Ru5Ni (Cmmm)

Ru5Ni was modelled from Co5Ni (Cmmm) by replacing Co by Ru.

Method
We optimised the atoms and lattice with plane-wave PBEsol in VASP, keeping the symmetry. We then ran the hybrid HSE06 (our DFT code) and the hybrid HSEsol (our DFT code) on the result. For comparison we relaxed it with the machine-learned potential SevenNet-0.

Computing times, on virtual CPUs of a shared AMD EPYC server
Method | k-points | One run
PBEsol (VASP) | 12×12×11 | not given
r2SCAN (GPAW) | 12×12×11 | not given
HSE06 (our DFT code) | 10×10×9 | 46 s on 8 CPUs
HSEsol (our DFT code) | 10×10×9 | 50 s on 8 CPUs
SevenNet-0 | n/a | under 1 s on 1 CPU
One run is the wall time to compute the 6-atom cell from scratch, at fixed geometry with those k-points, plus any analysis of its bands, orbitals and charges, which differs between methods.

The properties listed below are for a state with no moment on Ni. HSE06 tends to make a metal's bands too wide and its moments too large, so a GGA is often nearer to measurement. HSEsol tends to make a metal's bands too wide and its moments too large, so a GGA is often nearer to measurement. HSEsol is HSE06's screened hybrid on PBEsol in place of PBE. The density of states is a broadened average over interpolated bands, and can be 20% or more from the value at the Fermi level itself.

Structure
The crystal is orthorhombic (Cmmm). Its primitive cell in fractional coordinates:
a, b, c = 5.886, 5.886, 3.729 Å; α, β, γ = 90°, 90°, 143.11°
Ru 0 0 0
Ru 0.6655 0.3345 0
Ru 0.3345 0.6655 0
Ru 0.8315 0.1685 0.5
Ru 0.1685 0.8315 0.5
Ni 0.5 0.5 0.5

Properties
Property | Method and value
Formation energy (eV/atom) | PBEsol gives 0.127, SevenNet-0 gives 0.085
Volume per atom (Å³) | PBEsol gives 12.92, SevenNet-0 gives 13.51
Density of states at E_F (states/eV per atom) | PBEsol gives 1.00, HSE06 gives 0.71, HSEsol gives 0.71
Highest phonon at Γ (cm⁻¹) | SevenNet-0 gives 221

It has no band gap in PBEsol, and the states at the Fermi level are mainly Ru d. It has none in HSE06 or HSEsol either.

Stability
At 0 K, PBEsol in our DFT code finds no imaginary vibration at the zone centre, though SevenNet-0 finds it unstable, with imaginary vibration at the zone centre (down to 65i cm⁻¹). In PBEsol it is unstable against its elements.